Relaxed structures from a DFT study of interstitial Ta in GeAsSe (Pnna)

They can include metastable forms and reference structures, such as a clean host or a free molecule. Learned potentials proposed many of the starting structures, and made any amorphous part.

A periodic cell (As16Ge16Se16Ta, charge -1), relaxed in DD-RSH-CAM:
49
Lattice="10.1717 0 0 0 10.1885 0 0 0 11.9088" pbc="T T T"
As 4.632 4.673 0.838
Se 2.197 1.33 0.901
As 2.902 6.349 0.964
Se 0.28 8.566 1.308
Se 5.591 8.652 1.358
Ta 2.306 3.747 1.46
Se 7.132 1.763 1.629
As 7.96 5.799 1.645
As 9.746 4.154 1.741
Ge 1.267 0.038 2.696
Ge 3.963 7.646 2.776
Ge 9.092 7.567 2.981
Ge 6.333 10.184 2.982
Ge 4.177 2.935 3.209
Ge 6.092 4.73 3.153
Ge 8.669 2.581 3.258
Ge 1.349 5.087 3.353
As 2.893 9.268 4.287
As 9.839 0.795 4.434
As 8.061 9.25 4.449
As 4.617 0.808 4.516
Se 1.976 3.055 4.454
Se 5.149 6.494 4.475
Se 0.436 6.742 4.669
Se 7.492 3.733 4.912
Se 8.082 6.7 7.155
As 5.528 9.401 7.293
As 7.288 0.934 7.387
Se 4.556 3.467 7.416
Se 9.971 3.562 7.405
Se 2.803 6.485 7.424
As 2.148 0.999 7.62
As 0.509 9.337 7.58
Ge 8.914 5.191 8.746
Ge 6.514 7.62 8.728
Ge 6.189 2.55 8.89
Ge 3.925 0.012 9.018
Ge 3.768 5.024 9.009
Ge 8.856 10.163 9.034
Ge 1.547 7.664 9.052
Ge 0.978 2.522 9.175
As 7.261 4.248 10.302
As 5.533 5.981 10.409
Se 7.97 8.517 10.433
As 0.28 6.094 10.473
Se 3.17 8.545 10.537
Se 4.906 1.498 10.571
Se 9.589 1.539 10.642
As 1.976 4.28 10.625

A periodic cell (As16Ge16Se16Ta, charge -2, net moment 1 μB), relaxed in DD-RSH-CAM:
49
Lattice="10.1717 0 0 0 10.1885 0 0 0 11.9088" pbc="T T T"
Se 6.928 2.354 0.693
As 4.634 4.352 1.035
Ta 4.627 1.602 1.189
Se 2.095 1.621 1.316
Se 5.165 9.104 1.323
As 2.801 5.979 1.403
Se 0.372 8.671 1.496
As 8.306 5.837 1.557
As 9.788 3.92 1.79
Ge 6.272 5.105 2.718
Ge 3.844 7.726 2.838
Ge 8.291 2.12 2.863
Ge 1.23 0.12 2.995
Ge 6.324 0.234 3.078
Ge 1.424 4.913 3.146
Ge 9.229 7.534 3.111
Ge 4.333 2.388 3.596
Se 5.471 6.729 4.254
Se 6.742 3.416 4.356
As 2.771 9.162 4.526
As 9.639 0.773 4.619
As 8.025 9.111 4.56
Se 2.626 3.612 4.731
Se 0.522 6.503 4.664
As 4.672 0.432 5.027
Se 9.812 3.529 7.146
Se 8.046 6.87 7.189
As 2.078 0.834 7.4
Se 4.865 3.558 7.394
Se 3.09 6.639 7.38
As 7.237 0.853 7.548
As 0.403 9.207 7.456
As 5.54 9.263 7.482
Ge 8.878 5.164 8.593
Ge 1.004 2.538 8.819
Ge 3.894 5.057 8.942
Ge 1.559 7.61 8.926
Ge 6.229 2.533 9.043
Ge 6.576 7.585 8.998
Ge 3.77 10.162 8.974
Ge 8.921 10.089 9.076
As 2.052 4.183 10.336
As 0.375 5.958 10.259
As 7.395 4.238 10.39
Se 9.786 1.58 10.482
Se 4.401 1.773 10.464
As 5.57 5.877 10.586
Se 8.093 8.543 10.626
Se 2.966 8.615 10.563

A periodic cell (As16Ge16Se16Ta, charge -3), relaxed in DD-RSH-CAM:
49
Lattice="10.1717 0 0 0 10.1885 0 0 0 11.9088" pbc="T T T"
Se 1.842 1.539 0.305
As 9.498 4.183 0.982
Se 5.46 8.782 1.346
As 3.278 5.969 1.399
As 8.065 6.082 1.477
As 4.909 4.129 1.628
Se 0.219 9.012 1.562
Se 7.375 1.581 1.685
Ta 1.086 2.646 2.198
Ge 1.595 5.041 2.887
Ge 4.06 7.708 2.905
Ge 3.54 2.615 2.999
Ge 9.175 7.632 2.993
Ge 6.368 10.149 3.032
Ge 6.538 5.125 3.126
Ge 1.055 0.256 3.3
Ge 8.909 2.34 3.352
Se 0.537 6.545 4.423
As 4.599 0.903 4.457
As 2.922 9.252 4.473
Se 5.419 6.663 4.553
As 7.827 8.928 4.614
Se 7.505 3.729 4.743
Se 2.322 3.684 4.798
As 9.449 0.512 5.006
Se 4.62 3.525 7.249
As 7.047 0.837 7.318
Se 9.988 3.726 7.332
Se 2.866 6.78 7.33
Se 8.146 6.646 7.381
As 0.466 9.324 7.399
As 2.147 0.924 7.54
As 5.379 9.216 7.467
Ge 3.729 5.131 8.748
Ge 8.811 0.006 8.818
Ge 6.088 2.531 8.827
Ge 6.591 7.616 8.889
Ge 1.03 2.554 8.994
Ge 8.967 5.078 8.977
Ge 1.33 7.603 9.057
Ge 3.77 10.126 9.123
Se 9.449 1.677 10.342
As 5.47 5.967 10.302
As 7.136 4.159 10.351
Se 4.772 1.553 10.529
As 2.219 4.148 10.465
Se 7.999 8.689 10.461
Se 2.933 8.553 10.63
As 0.413 5.785 10.746

A periodic cell (As16Ge16Se16Ta, charge +3), relaxed in DD-RSH-CAM:
49
Lattice="10.1717 0 0 0 10.1885 0 0 0 11.9088" pbc="T T T"
Se 7.284 1.933 0.829
Se 0.518 8.5 1.235
Ta 4.96 1.26 1.335
Se 5.162 8.872 1.26
Se 2.287 1.635 1.423
As 8.108 5.878 1.405
As 9.873 4.184 1.487
As 2.946 5.804 1.524
As 4.677 4.067 1.752
Ge 8.658 2.504 2.788
Ge 9.181 7.579 2.827
Ge 1.294 10.087 2.789
Ge 3.929 7.566 2.984
Ge 6.339 10.184 3.024
Ge 6.482 5.068 3.092
Ge 1.225 5.08 3.198
Ge 3.509 2.55 3.383
As 9.75 0.869 4.266
As 8.088 9.202 4.35
Se 7.291 3.384 4.508
Se 5.553 6.728 4.489
As 2.77 9.13 4.489
As 4.54 0.654 4.621
Se 0.294 6.693 4.624
Se 2.028 3.571 4.844
Se 2.904 6.649 7.166
Se 7.927 6.668 7.228
Se 9.679 3.419 7.341
Se 4.711 3.393 7.405
As 2.157 0.928 7.508
As 0.398 9.372 7.455
As 5.558 9.431 7.54
As 7.322 0.969 7.625
Ge 3.784 5.123 8.721
Ge 8.848 5.125 8.74
Ge 1.49 7.633 8.791
Ge 6.598 7.681 8.909
Ge 1.032 2.573 8.957
Ge 6.214 2.613 9.052
Ge 3.786 10.156 9.082
Ge 8.982 10.179 9.173
As 2.09 4.312 10.32
As 0.366 6.042 10.272
As 5.396 6.076 10.313
As 7.166 4.393 10.426
Se 2.922 8.511 10.492
Se 8.03 8.562 10.583
Se 9.982 1.501 10.672
Se 4.581 1.663 10.659

A periodic cell (As16Ge16Se16Ta, charge +1, net moment 2 μB), relaxed in DD-RSH-CAM:
49
Lattice="10.1717 0 0 0 10.1885 0 0 0 11.9088" pbc="T T T"
Se 7.35 1.957 0.826
Se 0.405 8.529 1.265
Se 5.168 8.93 1.345
Ta 4.98 1.41 1.361
As 4.714 4.205 1.41
As 8.168 5.812 1.403
Se 2.222 1.592 1.504
As 9.924 4.109 1.538
As 2.942 5.876 1.478
Ge 8.633 2.461 2.804
Ge 1.249 10.058 2.842
Ge 3.955 7.59 2.946
Ge 9.102 7.561 2.852
Ge 6.411 5.021 2.966
Ge 6.144 0.091 3.214
Ge 1.311 5.072 3.163
Ge 3.672 2.37 3.392
As 9.687 0.826 4.304
Se 5.56 6.669 4.43
As 7.99 9.178 4.378
Se 7.221 3.391 4.465
As 2.676 8.971 4.511
Se 0.264 6.627 4.596
Se 2.319 3.673 4.779
As 4.383 0.486 4.92
Se 9.743 3.482 7.245
Se 2.971 6.692 7.219
Se 7.949 6.738 7.246
Se 4.749 3.462 7.364
As 2.159 0.911 7.493
As 0.405 9.353 7.453
As 7.27 0.941 7.597
As 5.53 9.379 7.552
Ge 8.872 5.129 8.689
Ge 3.829 5.129 8.758
Ge 1.52 7.655 8.83
Ge 1.041 2.592 8.888
Ge 6.19 2.605 9.037
Ge 6.605 7.68 8.971
Ge 3.792 0.005 9.102
Ge 8.964 0.005 9.136
As 2.1 4.292 10.308
As 0.382 6.024 10.25
As 7.244 4.341 10.396
As 5.465 6.018 10.374
Se 2.913 8.569 10.535
Se 9.911 1.597 10.584
Se 4.558 1.717 10.626
Se 8.057 8.605 10.611

A periodic cell (As16Ge16Se16Ta, charge -1, net moment 2 μB), relaxed in DD-RSH-CAM:
49
Lattice="10.1717 0 0 0 10.1885 0 0 0 11.9088" pbc="T T T"
Se 7.408 1.843 0.855
As 4.804 4.239 1.157
Se 0.35 8.567 1.272
Ta 4.884 1.561 1.373
As 8.207 5.798 1.383
As 2.973 5.872 1.427
Se 5.26 8.99 1.391
As 9.943 4.075 1.542
Se 2.172 1.571 1.582
Ge 8.63 2.431 2.78
Ge 6.391 4.98 2.837
Ge 9.057 7.572 2.848
Ge 3.98 7.599 2.867
Ge 1.234 10.029 2.888
Ge 1.371 5.056 3.109
Ge 6.019 0.217 3.288
Ge 3.737 2.253 3.528
As 9.664 0.82 4.327
Se 5.568 6.621 4.343
Se 7.213 3.411 4.419
As 7.935 9.219 4.358
Se 0.252 6.588 4.544
As 2.646 8.854 4.516
Se 2.339 3.691 4.78
As 4.31 0.378 5.092
Se 9.757 3.54 7.211
Se 3.041 6.695 7.29
Se 7.954 6.79 7.269
Se 4.79 3.538 7.377
As 2.123 0.925 7.451
As 0.402 9.339 7.457
As 5.529 9.339 7.526
As 7.243 0.927 7.571
Ge 8.867 5.155 8.683
Ge 1.023 2.61 8.857
Ge 3.876 5.137 8.861
Ge 1.537 7.663 8.853
Ge 3.783 0.026 9.045
Ge 6.202 2.601 9.035
Ge 6.578 7.677 9.038
Ge 8.934 10.183 9.118
As 2.076 4.281 10.321
As 0.379 6.036 10.261
As 7.311 4.299 10.414
Se 9.845 1.646 10.528
As 5.523 5.974 10.515
Se 2.908 8.63 10.539
Se 4.546 1.721 10.591
Se 8.099 8.607 10.641

A periodic cell (As16Ge16Se16Ta, charge -2, net moment 3 μB), relaxed in DD-RSH-CAM:
49
Lattice="10.1717 0 0 0 10.1885 0 0 0 11.9088" pbc="T T T"
Se 7.076 2.22 0.715
As 4.641 4.359 1.045
Ta 4.586 1.674 1.138
As 2.806 5.969 1.377
Se 5.185 9.242 1.357
Se 2.004 1.68 1.494
As 8.309 5.756 1.536
Se 0.373 8.588 1.451
As 9.774 3.829 1.815
Ge 6.271 5.1 2.715
Ge 3.856 7.756 2.791
Ge 8.145 2.137 2.89
Ge 1.2 0.031 2.961
Ge 1.434 4.875 3.131
Ge 9.237 7.45 3.065
Ge 6.367 0.117 3.247
Ge 4.303 2.408 3.575
Se 5.482 6.757 4.215
Se 6.697 3.446 4.399
As 9.566 0.731 4.499
As 2.755 9.121 4.527
Se 0.532 6.475 4.646
As 8.06 8.978 4.582
Se 2.679 3.683 4.761
As 4.617 0.451 5.044
Se 9.811 3.532 7.146
Se 8.037 6.837 7.206
As 2.092 0.854 7.373
Se 4.887 3.611 7.392
Se 3.117 6.677 7.379
As 0.402 9.245 7.442
As 7.239 0.877 7.544
As 5.559 9.269 7.476
Ge 8.88 5.149 8.612
Ge 1.024 2.549 8.806
Ge 1.561 7.637 8.901
Ge 3.78 10.173 8.949
Ge 6.231 2.559 9.039
Ge 3.913 5.096 8.951
Ge 6.586 7.599 9.012
Ge 8.927 10.122 9.075
As 0.378 5.988 10.248
As 2.054 4.212 10.314
Se 4.392 1.795 10.445
As 7.4 4.237 10.414
Se 9.811 1.604 10.476
As 5.585 5.892 10.612
Se 8.114 8.565 10.621
Se 2.935 8.665 10.554

A periodic cell (As16Ge16Se16Ta, charge +2, net moment 3 μB), relaxed in DD-RSH-CAM:
49
Lattice="10.1717 0 0 0 10.1885 0 0 0 11.9088" pbc="T T T"
Se 5.261 8.825 1.145
Ta 4.799 1.324 1.204
Se 7.487 1.33 1.16
Se 0.471 8.505 1.316
Se 2.155 1.649 1.431
As 2.947 5.845 1.485
As 8.112 5.885 1.496
As 9.83 4.15 1.564
As 4.684 4.112 1.711
Ge 6.522 10.023 2.774
Ge 1.28 10.109 2.838
Ge 3.988 7.628 2.865
Ge 9.2 7.558 2.944
Ge 8.663 2.499 2.959
Ge 6.444 5.08 3.12
Ge 1.268 5.089 3.188
Ge 3.499 2.623 3.256
As 4.736 0.788 4.335
As 9.767 0.824 4.395
As 2.956 9.241 4.396
As 8.086 9.187 4.43
Se 5.53 6.777 4.464
Se 7.199 3.402 4.575
Se 0.374 6.67 4.673
Se 2.06 3.565 4.819
Se 2.936 6.711 7.238
Se 4.741 3.481 7.325
Se 9.688 3.473 7.295
Se 7.9 6.68 7.266
As 2.118 0.911 7.497
As 0.378 9.341 7.478
As 7.247 0.923 7.596
As 5.497 9.37 7.554
Ge 3.796 5.119 8.736
Ge 8.843 5.121 8.748
Ge 1.002 2.581 8.918
Ge 1.494 7.659 8.862
Ge 6.175 2.62 8.997
Ge 6.564 7.668 8.959
Ge 3.761 0.01 9.092
Ge 8.932 0.001 9.146
As 2.082 4.287 10.309
As 0.365 6.021 10.284
As 7.186 4.328 10.42
As 5.414 6.016 10.361
Se 9.858 1.586 10.619
Se 4.48 1.79 10.559
Se 2.874 8.61 10.561
Se 8.022 8.58 10.595

A periodic cell (As16Ge16Se16Ta, charge +3), relaxed in DD-RSH-CAM:
49
Lattice="10.1717 0 0 0 10.1885 0 0 0 11.9088" pbc="T T T"
Ta 4.916 0.225 0.024
Se 6.369 1.843 0.771
Se 2.809 1.219 1.235
Se 0.567 8.473 1.377
As 9.734 4.025 1.516
As 8.142 5.877 1.539
As 4.725 4.329 1.586
As 2.968 6.014 1.655
Se 5.761 8.587 1.651
Ge 1.517 10.028 2.851
Ge 8.626 2.252 2.973
Ge 3.859 2.549 3.029
Ge 9.274 7.533 3.021
Ge 6.797 0.161 3.09
Ge 1.25 4.941 3.132
Ge 6.472 5.067 3.164
Ge 4.115 7.567 3.214
As 10.028 0.827 4.443
As 4.907 0.934 4.546
Se 2.163 3.256 4.497
As 3.148 9.354 4.542
Se 7.28 3.363 4.587
As 8.382 9.194 4.622
Se 0.372 6.456 4.692
Se 5.648 6.632 4.726
Se 4.605 3.707 7.06
As 5.477 9.32 7.194
As 7.206 0.951 7.34
As 1.681 0.795 7.39
Se 9.669 3.589 7.367
Se 2.694 6.817 7.398
Se 8.059 6.861 7.522
As 0.057 9.162 7.764
Ge 6.131 2.77 8.581
Ge 3.625 10.11 8.595
Ge 3.662 5.109 8.706
Ge 8.85 5.151 8.932
Ge 6.306 7.703 8.865
Ge 0.863 2.517 8.987
Ge 8.569 0.156 9.219
Ge 1.358 7.627 9.168
Se 4.384 1.724 9.967
As 7.021 4.254 10.336
As 5.309 5.987 10.306
As 2.114 4.134 10.378
Se 3.232 8.702 10.507
As 0.398 5.867 10.595
Se 9.593 1.667 10.687
Se 7.156 9.066 10.696

A periodic cell (As16Ge16Se16Ta, charge +2, net moment 3 μB), relaxed in HSE06:
49
Lattice="10.1717 0 0 0 10.1885 0 0 0 11.9088" pbc="T T T"
Se 5.267 8.822 1.137
Ta 4.805 1.323 1.208
Se 7.491 1.335 1.155
Se 0.467 8.508 1.311
Se 2.149 1.649 1.426
As 2.952 5.842 1.487
As 8.108 5.886 1.504
As 9.823 4.155 1.575
As 4.689 4.107 1.71
Ge 6.519 10.031 2.77
Ge 1.272 10.107 2.841
Ge 3.991 7.624 2.864
Ge 9.199 7.558 2.943
Ge 8.665 2.496 2.962
Ge 6.444 5.074 3.122
Ge 3.505 2.619 3.249
Ge 1.272 5.088 3.187
As 4.731 0.784 4.336
As 9.772 0.831 4.403
As 2.951 9.234 4.389
As 8.09 9.197 4.416
Se 5.532 6.773 4.466
Se 7.2 3.398 4.578
Se 0.372 6.667 4.67
Se 2.064 3.557 4.812
Se 2.938 6.713 7.239
Se 4.741 3.486 7.322
Se 9.691 3.472 7.294
Se 7.898 6.681 7.269
As 2.133 0.924 7.478
As 0.395 9.355 7.503
As 7.239 0.925 7.607
As 5.487 9.377 7.562
Ge 3.795 5.119 8.736
Ge 8.847 5.123 8.748
Ge 1.005 2.573 8.912
Ge 1.493 7.651 8.868
Ge 6.17 2.624 9.001
Ge 6.56 7.674 8.957
Ge 3.748 0.014 9.095
Ge 8.925 0.001 9.149
As 2.075 4.284 10.297
As 0.362 6.019 10.29
As 5.425 6.008 10.349
As 7.196 4.324 10.418
Se 9.855 1.588 10.615
Se 4.475 1.79 10.567
Se 2.869 8.608 10.565
Se 8.017 8.578 10.599
